Computed properties of IrAgCdSn (P21)

The starting structure is that of PtAl (P2_13), with Pt replaced by equal parts of Ir and Ag and Al replaced by equal parts of Cd and Sn in one ordered arrangement.

Method
We optimised the atoms and lattice with plane-wave PBE in VASP, keeping the symmetry. For comparison we relaxed it with the machine-learned potential PET-OMAD-S.

Computing times, on virtual CPUs of a shared server
Method | k-points | One run
PBE (VASP) | 7×7×7 | 4.1 min on 2 CPUs
PET-OMAD-S | n/a | under 1 s on 1 CPU
One run is the wall time to compute the 8-atom cell from scratch, at fixed geometry with those k-points, plus any analysis of its bands, orbitals and charges, which differs between methods.

The density of states is a broadened average over interpolated bands, and can be 20% or more from the value at the Fermi level itself.

Properties
Property | Method and value
Formation energy (eV/atom) | PBE gives −0.008, PET-OMAD-S gives −0.023
Volume per atom (Å³) | PBE gives 19.26, PET-OMAD-S gives 18.25
Bulk modulus (GPa) | PET-OMAD-S gives 121
Density of states at E_F (states/eV per atom) | PBE gives 0.25

It has no band gap in PBE.

Stability
At 0 K, PET-OMAD-S finds no imaginary vibration in a supercell of 64 atoms.

Structure
The crystal is monoclinic (P21). Its primitive cell in POSCAR format:
IrAgCdSn
1.0
-0.7092 0 -5.17
0 -5.3786 0
-5.5422 0 -0.0012
Ag Cd Sn Ir
2 2 2 2
Direct
0.4996 0.5552 0.4637
0.5004 0.0552 0.5363
0.0365 0.2763 0.3811
0.9635 0.7763 0.6189
0.6698 0.3157 0.9795
0.3302 0.8157 0.0205
0.8214 0.8527 0.1297
0.1786 0.3527 0.8703